Relaxed structures: YSc3In2N6

Biaxial strain was applied to YSc3In2N6 in the (10-10) plane. Positive strain is tensile. The atoms and the rest of the lattice relaxed, so that the only stress is the imposed one.

YSc3In2N6 (P3m1), relaxed in r2SCAN-L (VASP):
{"group": "P3m1", "cell": {"a": 3.279, "c": 15.931}, "sites": [["In", "1b", "1/3", "2/3", 0.1603], ["In", "1c", "2/3", "1/3", 0.3309], ["N", "1a", 0, 0, 0.2449], ["N", "1a", 0, 0, 0.7546], ["N", "1b", "1/3", "2/3", 0.4153], ["N", "1b", "1/3", "2/3", 0.9156], ["N", "1c", "2/3", "1/3", 0.0739], ["N", "1c", "2/3", "1/3", 0.5935], ["Sc", "1a", 0, 0, 0.997], ["Sc", "1b", "1/3", "2/3", 0.6749], ["Sc", "1c", "2/3", "1/3", 0.8358], ["Y", "1a", 0, 0, 0.5034]]}

YSc3In2N6 (P3m1), relaxed in r2SCAN+D3(BJ)-ATM+SOC (our DFT code):
{"group": "P3m1", "cell": {"a": 3.267, "c": 15.875}, "sites": [["In", "1b", "1/3", "2/3", 0.1605], ["In", "1c", "2/3", "1/3", 0.3303], ["N", "1a", 0, 0, 0.2447], ["N", "1a", 0, 0, 0.7548], ["N", "1b", "1/3", "2/3", 0.4143], ["N", "1b", "1/3", "2/3", 0.916], ["N", "1c", "2/3", "1/3", 0.0746], ["N", "1c", "2/3", "1/3", 0.5934], ["Sc", "1a", 0, 0, 0.9975], ["Sc", "1b", "1/3", "2/3", 0.6749], ["Sc", "1c", "2/3", "1/3", 0.836], ["Y", "1a", 0, 0, 0.5029]]}

YSc3In2N6 (P3m1), relaxed in HISS (our DFT code):
{"group": "P3m1", "cell": {"a": 3.253, "c": 15.823}, "sites": [["In", "1b", "1/3", "2/3", 0.1612], ["In", "1c", "2/3", "1/3", 0.3297], ["N", "1a", 0, 0, 0.2449], ["N", "1a", 0, 0, 0.7547], ["N", "1b", "1/3", "2/3", 0.4132], ["N", "1b", "1/3", "2/3", 0.9166], ["N", "1c", "2/3", "1/3", 0.0761], ["N", "1c", "2/3", "1/3", 0.5927], ["Sc", "1a", 0, 0, 0.9983], ["Sc", "1b", "1/3", "2/3", 0.6743], ["Sc", "1c", "2/3", "1/3", 0.8362], ["Y", "1a", 0, 0, 0.5019]]}

YSc3In2N6 (P3m1), +1.5% biaxial strain in the (10-10) plane, relaxed in HSE06 (our DFT code):
{"group": "Cm", "cell": {"a": 5.611, "b": 3.315, "c": 16.112, "beta": 90.34}, "sites": [["In", "2a", 0.165, 0.5, 0.1609], ["In", "2a", 0.3317, 0, 0.3305], ["N", "2a", 0.0017, 0, 0.7544], ["N", "2a", 0.1637, 0.5, 0.4145], ["N", "2a", 0.1679, 0.5, 0.916], ["N", "2a", 0.3342, 0, 0.0749], ["N", "2a", 0.3356, 0, 0.5929], ["N", "2a", 0.4987, 0.5, 0.245], ["Sc", "2a", 0.168, 0.5, 0.6745], ["Sc", "2a", 0.3342, 0, 0.8359], ["Sc", "2a", 0.4995, 0.5, 0.9977], ["Y", "2a", 0.4998, 0.5, 0.5027]]}

YSc3In2N6 (P3m1), +1.5% biaxial strain in the (10-10) plane, relaxed in PBEsol (our DFT code):
{"group": "Cm", "cell": {"a": 5.599, "b": 3.308, "c": 16.055, "beta": 90.25}, "sites": [["In", "2a", 0.1682, 0.5, 0.6687], ["In", "2a", 0.335, 0, 0.8398], ["N", "2a", 0.0012, 0, 0.7552], ["N", "2a", 0.1644, 0.5, 0.4064], ["N", "2a", 0.1659, 0.5, 0.9267], ["N", "2a", 0.3321, 0, 0.0847], ["N", "2a", 0.3359, 0, 0.5844], ["N", "2a", 0.4983, 0.5, 0.2455], ["Sc", "2a", 0.0008, 0, 0.003], ["Sc", "2a", 0.1661, 0.5, 0.1642], ["Sc", "2a", 0.3321, 0, 0.3249], ["Y", "2a", 0, 0, 0.4964]]}

YSc3In2N6 (P3m1), +1.5% biaxial strain in the (10-10) plane, relaxed in r2SCAN (our DFT code):
{"group": "Cm", "cell": {"a": 5.628, "b": 3.325, "c": 16.154, "beta": 90.31}, "sites": [["In", "2a", 0.1651, 0.5, 0.1607], ["In", "2a", 0.3317, 0, 0.3306], ["N", "2a", 0.0017, 0, 0.7545], ["N", "2a", 0.1638, 0.5, 0.4146], ["N", "2a", 0.1679, 0.5, 0.9158], ["N", "2a", 0.3342, 0, 0.0746], ["N", "2a", 0.3355, 0, 0.5931], ["N", "2a", 0.4988, 0.5, 0.2449], ["Sc", "2a", 0.1679, 0.5, 0.6748], ["Sc", "2a", 0.3341, 0, 0.8359], ["Sc", "2a", 0.4994, 0.5, 0.9975], ["Y", "2a", 0.4998, 0.5, 0.503]]}

YSc3In2N6 (P3m1), +1.5% biaxial strain in the (10-10) plane, relaxed in r2SCAN-L (VASP):
{"group": "Cm", "cell": {"a": 5.634, "b": 3.328, "c": 16.17, "beta": 90.28}, "sites": [["In", "2a", 0.1645, 0.5, 0.1605], ["In", "2a", 0.3317, 0, 0.3312], ["N", "2a", 0.0018, 0, 0.7544], ["N", "2a", 0.1641, 0.5, 0.4156], ["N", "2a", 0.1679, 0.5, 0.9154], ["N", "2a", 0.334, 0, 0.0737], ["N", "2a", 0.3357, 0, 0.5933], ["N", "2a", 0.4985, 0.5, 0.245], ["Sc", "2a", 0.1681, 0.5, 0.6748], ["Sc", "2a", 0.3342, 0, 0.8356], ["Sc", "2a", 0.4992, 0.5, 0.9969], ["Y", "2a", 0.0002, 0, 0.5035]]}

YSc3In2N6 (P3m1), +1.5% biaxial strain in the (10-10) plane, relaxed in r2SCAN+D3(BJ)-ATM+SOC (our DFT code):
{"group": "Cm", "cell": {"a": 5.614, "b": 3.317, "c": 16.113, "beta": 90.27}, "sites": [["In", "2a", 0.1683, 0.5, 0.6695], ["In", "2a", 0.3348, 0, 0.8393], ["N", "2a", 0.0012, 0, 0.7552], ["N", "2a", 0.1645, 0.5, 0.4068], ["N", "2a", 0.1658, 0.5, 0.9254], ["N", "2a", 0.3321, 0, 0.0841], ["N", "2a", 0.3361, 0, 0.5855], ["N", "2a", 0.4983, 0.5, 0.2454], ["Sc", "2a", 0.0006, 0, 0.0025], ["Sc", "2a", 0.1659, 0.5, 0.164], ["Sc", "2a", 0.3321, 0, 0.3252], ["Y", "2a", 0.0001, 0, 0.497]]}

YSc3In2N6 (P3m1), +1.5% biaxial strain in the (10-10) plane, relaxed in HISS (our DFT code):
{"group": "Cm", "cell": {"a": 5.59, "b": 3.302, "c": 16.06, "beta": 90.35}, "sites": [["In", "2a", 0.1652, 0.5, 0.1614], ["In", "2a", 0.3314, 0, 0.3299], ["N", "2a", 0.0016, 0, 0.7545], ["N", "2a", 0.1634, 0.5, 0.4134], ["N", "2a", 0.1679, 0.5, 0.9165], ["N", "2a", 0.3344, 0, 0.0761], ["N", "2a", 0.3354, 0, 0.5925], ["N", "2a", 0.4987, 0.5, 0.245], ["Sc", "2a", 0.1681, 0.5, 0.6742], ["Sc", "2a", 0.3344, 0, 0.8361], ["Sc", "2a", 0.5, 0.5, 0.9983], ["Y", "2a", 0.4996, 0.5, 0.502]]}

YSc3In2N6 (P3m1), +3% biaxial strain in the (10-10) plane, relaxed in HSE06 (our DFT code):
{"group": "Cm", "cell": {"a": 5.569, "b": 3.364, "c": 16.351, "beta": 90.8}, "sites": [["In", "2a", 0.1704, 0.5, 0.6692], ["In", "2a", 0.3367, 0, 0.8388], ["N", "2a", 0.0025, 0, 0.7549], ["N", "2a", 0.1625, 0.5, 0.4074], ["N", "2a", 0.1642, 0.5, 0.9253], ["N", "2a", 0.3304, 0, 0.0843], ["N", "2a", 0.3399, 0, 0.5853], ["N", "2a", 0.4965, 0.5, 0.2458], ["Sc", "2a", 0.0003, 0, 0.0023], ["Sc", "2a", 0.1648, 0.5, 0.1641], ["Sc", "2a", 0.3308, 0, 0.3256], ["Y", "2a", 0.0011, 0, 0.497]]}

YSc3In2N6 (P3m1), +3% biaxial strain in the (10-10) plane, relaxed in PBEsol (our DFT code):
{"group": "Cm", "cell": {"a": 5.556, "b": 3.357, "c": 16.292, "beta": 90.6}, "sites": [["In", "2a", 0.1632, 0.5, 0.1604], ["In", "2a", 0.3301, 0, 0.3316], ["N", "2a", 0.0036, 0, 0.7542], ["N", "2a", 0.1609, 0.5, 0.4159], ["N", "2a", 0.1696, 0.5, 0.9151], ["N", "2a", 0.3356, 0, 0.073], ["N", "2a", 0.3377, 0, 0.5933], ["N", "2a", 0.4978, 0.5, 0.2448], ["Sc", "2a", 0.1687, 0.5, 0.675], ["Sc", "2a", 0.3346, 0, 0.8358], ["Sc", "2a", 0.4989, 0.5, 0.997], ["Y", "2a", 0.4991, 0.5, 0.5039]]}

YSc3In2N6 (P3m1), +3% biaxial strain in the (10-10) plane, relaxed in r2SCAN (our DFT code):
{"group": "Cm", "cell": {"a": 5.586, "b": 3.374, "c": 16.393, "beta": 90.72}, "sites": [["In", "2a", 0.1635, 0.5, 0.161], ["In", "2a", 0.3297, 0, 0.3309], ["N", "2a", 0.0036, 0, 0.7543], ["N", "2a", 0.1604, 0.5, 0.4148], ["N", "2a", 0.1697, 0.5, 0.9156], ["N", "2a", 0.3359, 0, 0.0743], ["N", "2a", 0.3376, 0, 0.5928], ["N", "2a", 0.4976, 0.5, 0.2449], ["Sc", "2a", 0.1688, 0.5, 0.6747], ["Sc", "2a", 0.3349, 0, 0.8359], ["Sc", "2a", 0.4994, 0.5, 0.9975], ["Y", "2a", 0.4989, 0.5, 0.5032]]}

YSc3In2N6 (P3m1), +3% biaxial strain in the (10-10) plane, relaxed in r2SCAN-L (VASP):
{"group": "Cm", "cell": {"a": 5.591, "b": 3.377, "c": 16.41, "beta": 90.67}, "sites": [["In", "2a", 0.1631, 0.5, 0.1606], ["In", "2a", 0.33, 0, 0.3314], ["N", "2a", 0.0035, 0, 0.7542], ["N", "2a", 0.1606, 0.5, 0.416], ["N", "2a", 0.1696, 0.5, 0.9152], ["N", "2a", 0.3357, 0, 0.0735], ["N", "2a", 0.3373, 0, 0.5932], ["N", "2a", 0.4974, 0.5, 0.2451], ["Sc", "2a", 0.1689, 0.5, 0.6747], ["Sc", "2a", 0.3352, 0, 0.8356], ["Sc", "2a", 0.4995, 0.5, 0.9968], ["Y", "2a", 0.4991, 0.5, 0.5038]]}

YSc3In2N6 (P3m1), +3% biaxial strain in the (10-10) plane, relaxed in r2SCAN+D3(BJ)-ATM+SOC (our DFT code):
{"group": "Cm", "cell": {"a": 5.571, "b": 3.366, "c": 16.351, "beta": 90.65}, "sites": [["In", "2a", 0.1701, 0.5, 0.6692], ["In", "2a", 0.3364, 0, 0.8391], ["N", "2a", 0.0023, 0, 0.7551], ["N", "2a", 0.1625, 0.5, 0.407], ["N", "2a", 0.1643, 0.5, 0.9256], ["N", "2a", 0.3304, 0, 0.0844], ["N", "2a", 0.3394, 0, 0.5852], ["N", "2a", 0.4966, 0.5, 0.2457], ["Sc", "2a", 0.0006, 0, 0.0025], ["Sc", "2a", 0.1651, 0.5, 0.1641], ["Sc", "2a", 0.3312, 0, 0.3252], ["Y", "2a", 0.001, 0, 0.4968]]}

YSc3In2N6 (P3m1), +3% biaxial strain in the (10-10) plane, relaxed in HISS (our DFT code):
{"group": "Cm", "cell": {"a": 5.548, "b": 3.351, "c": 16.298, "beta": 90.83}, "sites": [["In", "2a", 0.1709, 0.5, 0.6699], ["In", "2a", 0.3362, 0, 0.8384], ["N", "2a", 0.0026, 0, 0.7549], ["N", "2a", 0.1629, 0.5, 0.4077], ["N", "2a", 0.1637, 0.5, 0.924], ["N", "2a", 0.3303, 0, 0.0837], ["N", "2a", 0.3407, 0, 0.5864], ["N", "2a", 0.4966, 0.5, 0.2457], ["Sc", "2a", 0.1644, 0.5, 0.1639], ["Sc", "2a", 0.3308, 0, 0.3259], ["Sc", "2a", 0.4994, 0.5, 0.0017], ["Y", "2a", 0.0016, 0, 0.4978]]}

YSc3In2N6 (P3m1), +4.5% biaxial strain in the (10-10) plane, relaxed in HSE06 (our DFT code):
{"group": "Cm", "cell": {"a": 5.53, "b": 3.413, "c": 16.59, "beta": 91.4}, "sites": [["In", "2a", 0.1612, 0.5, 0.1616], ["In", "2a", 0.3267, 0, 0.3313], ["N", "2a", 0.0058, 0, 0.7538], ["N", "2a", 0.1557, 0.5, 0.4149], ["N", "2a", 0.1724, 0.5, 0.9153], ["N", "2a", 0.3389, 0, 0.0742], ["N", "2a", 0.3393, 0, 0.5922], ["N", "2a", 0.4967, 0.5, 0.2449], ["Sc", "2a", 0.0005, 0, 0.9978], ["Sc", "2a", 0.1696, 0.5, 0.6746], ["Sc", "2a", 0.3363, 0, 0.836], ["Y", "2a", 0.4968, 0.5, 0.5034]]}

YSc3In2N6 (P3m1), +4.5% biaxial strain in the (10-10) plane, relaxed in PBEsol (our DFT code):
{"group": "Cm", "cell": {"a": 5.516, "b": 3.406, "c": 16.53, "beta": 91.12}, "sites": [["In", "2a", 0.161, 0.5, 0.1609], ["In", "2a", 0.3275, 0, 0.3321], ["N", "2a", 0.0061, 0, 0.7537], ["N", "2a", 0.1571, 0.5, 0.4161], ["N", "2a", 0.1726, 0.5, 0.9145], ["N", "2a", 0.3388, 0, 0.0725], ["N", "2a", 0.3399, 0, 0.5928], ["N", "2a", 0.4976, 0.5, 0.2446], ["Sc", "2a", 0.1684, 0.5, 0.6753], ["Sc", "2a", 0.335, 0, 0.836], ["Sc", "2a", 0.4991, 0.5, 0.9972], ["Y", "2a", 0.4968, 0.5, 0.5044]]}

YSc3In2N6 (P3m1), +4.5% biaxial strain in the (10-10) plane, relaxed in r2SCAN (our DFT code):
{"group": "Cm", "cell": {"a": 5.546, "b": 3.423, "c": 16.633, "beta": 91.28}, "sites": [["In", "2a", 0.1731, 0.5, 0.6686], ["In", "2a", 0.3386, 0, 0.8385], ["N", "2a", 0.0029, 0, 0.7553], ["N", "2a", 0.1603, 0.5, 0.4076], ["N", "2a", 0.1611, 0.5, 0.9262], ["N", "2a", 0.3274, 0, 0.085], ["N", "2a", 0.3437, 0, 0.585], ["N", "2a", 0.494, 0.5, 0.2462], ["Sc", "2a", 0.0003, 0, 0.0023], ["Sc", "2a", 0.1644, 0.5, 0.1639], ["Sc", "2a", 0.3311, 0, 0.3251], ["Y", "2a", 0.0032, 0, 0.4963]]}

YSc3In2N6 (P3m1), +4.5% biaxial strain in the (10-10) plane, relaxed in r2SCAN-L (VASP):
{"group": "Cm", "cell": {"a": 5.552, "b": 3.427, "c": 16.649, "beta": 91.19}, "sites": [["In", "2a", 0.172, 0.5, 0.6681], ["In", "2a", 0.3381, 0, 0.8391], ["N", "2a", 0.0027, 0, 0.7551], ["N", "2a", 0.1611, 0.5, 0.4072], ["N", "2a", 0.1611, 0.5, 0.9271], ["N", "2a", 0.3279, 0, 0.0853], ["N", "2a", 0.3431, 0, 0.5837], ["N", "2a", 0.4947, 0.5, 0.2462], ["Sc", "2a", 0.0002, 0, 0.0031], ["Sc", "2a", 0.1646, 0.5, 0.1643], ["Sc", "2a", 0.3316, 0, 0.3251], ["Y", "2a", 0.0029, 0, 0.4957]]}

YSc3In2N6 (P3m1), +4.5% biaxial strain in the (10-10) plane, relaxed in r2SCAN+D3(BJ)-ATM+SOC (our DFT code):
{"group": "Cm", "cell": {"a": 5.532, "b": 3.415, "c": 16.59, "beta": 91.15}, "sites": [["In", "2a", 0.1618, 0.5, 0.1613], ["In", "2a", 0.3273, 0, 0.3313], ["N", "2a", 0.0057, 0, 0.7539], ["N", "2a", 0.1567, 0.5, 0.415], ["N", "2a", 0.1722, 0.5, 0.9152], ["N", "2a", 0.3384, 0, 0.0739], ["N", "2a", 0.3395, 0, 0.5925], ["N", "2a", 0.4969, 0.5, 0.2448], ["Sc", "2a", 0.169, 0.5, 0.6749], ["Sc", "2a", 0.3357, 0, 0.836], ["Sc", "2a", 0.4998, 0.5, 0.9976], ["Y", "2a", 0.4971, 0.5, 0.5036]]}

YSc3In2N6 (P3m1), +4.5% biaxial strain in the (10-10) plane, relaxed in HISS (our DFT code):
{"group": "Cm", "cell": {"a": 5.509, "b": 3.4, "c": 16.537, "beta": 91.45}, "sites": [["In", "2a", 0.1621, 0.5, 0.1619], ["In", "2a", 0.326, 0, 0.3305], ["N", "2a", 0.0053, 0, 0.754], ["N", "2a", 0.1543, 0.5, 0.4138], ["N", "2a", 0.1723, 0.5, 0.9159], ["N", "2a", 0.3384, 0, 0.5919], ["N", "2a", 0.3394, 0, 0.0756], ["N", "2a", 0.4964, 0.5, 0.245], ["Sc", "2a", 0.0022, 0, 0.9983], ["Sc", "2a", 0.1701, 0.5, 0.6742], ["Sc", "2a", 0.3373, 0, 0.8361], ["Y", "2a", 0.4962, 0.5, 0.5026]]}

YSc3In2N6 (P3m1), +4.5% biaxial strain in the (10-10) plane, other dimensions held, relaxed in HSE06 (our DFT code):
{"group": "Cm", "cell": {"a": 5.657, "b": 3.413, "c": 16.588, "beta": 90.0}, "sites": [["In", "2a", 0.1617, 0.5, 0.1614], ["In", "2a", 0.3311, 0, 0.3313], ["N", "2a", 0.0038, 0, 0.7538], ["N", "2a", 0.1632, 0.5, 0.415], ["N", "2a", 0.1683, 0.5, 0.9155], ["N", "2a", 0.3331, 0, 0.0746], ["N", "2a", 0.3393, 0, 0.5921], ["N", "2a", 0.4973, 0.5, 0.2451], ["Sc", "2a", 0.1699, 0.5, 0.6743], ["Sc", "2a", 0.334, 0, 0.8359], ["Sc", "2a", 0.4963, 0.5, 0.9978], ["Y", "2a", 0.002, 0, 0.5031]]}

YSc3In2N6 (P3m1), +4.5% biaxial strain in the (10-10) plane, other dimensions held, relaxed in PBEsol (our DFT code):
{"group": "Cm", "cell": {"a": 5.645, "b": 3.406, "c": 16.529, "beta": 90.0}, "sites": [["In", "2a", 0.1618, 0.5, 0.1607], ["In", "2a", 0.3315, 0, 0.3322], ["N", "2a", 0.004, 0, 0.7538], ["N", "2a", 0.1638, 0.5, 0.4163], ["N", "2a", 0.1687, 0.5, 0.9147], ["N", "2a", 0.3334, 0, 0.0727], ["N", "2a", 0.3396, 0, 0.5927], ["N", "2a", 0.4978, 0.5, 0.2449], ["Sc", "2a", 0.169, 0.5, 0.675], ["Sc", "2a", 0.3331, 0, 0.8358], ["Sc", "2a", 0.4953, 0.5, 0.9971], ["Y", "2a", 0.002, 0, 0.5042]]}

YSc3In2N6 (P3m1), +4.5% biaxial strain in the (10-10) plane, other dimensions held, relaxed in r2SCAN (our DFT code):
{"group": "Cm", "cell": {"a": 5.674, "b": 3.423, "c": 16.632, "beta": 90.0}, "sites": [["In", "2a", 0.1688, 0.5, 0.6686], ["In", "2a", 0.338, 0, 0.8387], ["N", "2a", 0.0024, 0, 0.7551], ["N", "2a", 0.1606, 0.5, 0.4077], ["N", "2a", 0.1665, 0.5, 0.9259], ["N", "2a", 0.3314, 0, 0.0847], ["N", "2a", 0.3367, 0, 0.5849], ["N", "2a", 0.4961, 0.5, 0.2461], ["Sc", "2a", 0.0041, 0, 0.0023], ["Sc", "2a", 0.1664, 0.5, 0.164], ["Sc", "2a", 0.3307, 0, 0.3254], ["Y", "2a", 0.4982, 0.5, 0.4966]]}

YSc3In2N6 (P3m1), +4.5% biaxial strain in the (10-10) plane, other dimensions held, relaxed in r2SCAN-L (VASP):
{"group": "Cm", "cell": {"a": 5.68, "b": 3.427, "c": 16.648, "beta": 90.0}, "sites": [["In", "2a", 0.1676, 0.5, 0.6682], ["In", "2a", 0.3377, 0, 0.8393], ["N", "2a", 0.0021, 0, 0.755], ["N", "2a", 0.1613, 0.5, 0.4073], ["N", "2a", 0.1667, 0.5, 0.9269], ["N", "2a", 0.3318, 0, 0.0851], ["N", "2a", 0.3363, 0, 0.5836], ["N", "2a", 0.4968, 0.5, 0.2461], ["Sc", "2a", 0.004, 0, 0.0031], ["Sc", "2a", 0.1661, 0.5, 0.1644], ["Sc", "2a", 0.3315, 0, 0.3253], ["Y", "2a", 0.4982, 0.5, 0.496]]}

YSc3In2N6 (P3m1), +4.5% biaxial strain in the (10-10) plane, other dimensions held, relaxed in r2SCAN+D3(BJ)-ATM+SOC (our DFT code):
{"group": "Cm", "cell": {"a": 5.659, "b": 3.415, "c": 16.589, "beta": 90.0}, "sites": [["In", "2a", 0.1623, 0.5, 0.1612], ["In", "2a", 0.3312, 0, 0.3313], ["N", "2a", 0.0037, 0, 0.754], ["N", "2a", 0.1632, 0.5, 0.4151], ["N", "2a", 0.1685, 0.5, 0.9154], ["N", "2a", 0.3335, 0, 0.0742], ["N", "2a", 0.3391, 0, 0.5924], ["N", "2a", 0.4976, 0.5, 0.2449], ["Sc", "2a", 0.1693, 0.5, 0.6746], ["Sc", "2a", 0.3337, 0, 0.8359], ["Sc", "2a", 0.4962, 0.5, 0.9976], ["Y", "2a", 0.0017, 0, 0.5034]]}

YSc3In2N6 (P3m1), +4.5% biaxial strain in the (10-10) plane, other dimensions held, relaxed in HISS (our DFT code):
{"group": "Cm", "cell": {"a": 5.635, "b": 3.4, "c": 16.535, "beta": 90.0}, "sites": [["In", "2a", 0.1622, 0.5, 0.1619], ["In", "2a", 0.3306, 0, 0.3305], ["N", "2a", 0.0035, 0, 0.754], ["N", "2a", 0.1623, 0.5, 0.4138], ["N", "2a", 0.1683, 0.5, 0.9162], ["N", "2a", 0.3335, 0, 0.076], ["N", "2a", 0.3388, 0, 0.5918], ["N", "2a", 0.4971, 0.5, 0.2452], ["Sc", "2a", 0.17, 0.5, 0.6739], ["Sc", "2a", 0.3346, 0, 0.8361], ["Sc", "2a", 0.4976, 0.5, 0.9984], ["Y", "2a", 0.0014, 0, 0.5022]]}
